Relaxed structures: WMoTe4

One point defect at a time was put into WMoTe4: W vacancy; Mo interstitial. The perfect cell has 24 atoms. Its lattice was held, and the atoms relaxed.

A neutral Mo interstitial in WMoTe4 (P-6m2), 24-atom cell, relaxed in rev-vdW-DF2 (VASP):
{"group": "Amm2", "cell": {"a": 14.089, "b": 7.069, "c": 12.245}, "sites": [["Mo", "2a", 0, 0, 0.5556], ["Mo", "4d", 0, 0.1939, 0.944], ["Mo", "4d", 0, 0.2241, 0.2333], ["Te", "4c", 0.1203, 0, 0.3555], ["Te", "4c", 0.1291, 0, 0.817], ["Te", "4c", 0.371, 0, 0.5052], ["Te", "4c", 0.3719, 0, 0.003], ["Te", "8f", 0.1445, 0.236, 0.0892], ["Te", "8f", 0.3704, 0.2486, 0.255], ["W", "2b", 0.5, 0, 0.3384], ["W", "2b", 0.5, 0, 0.8359], ["W", "4e", 0.5, 0.25, 0.0886]]}
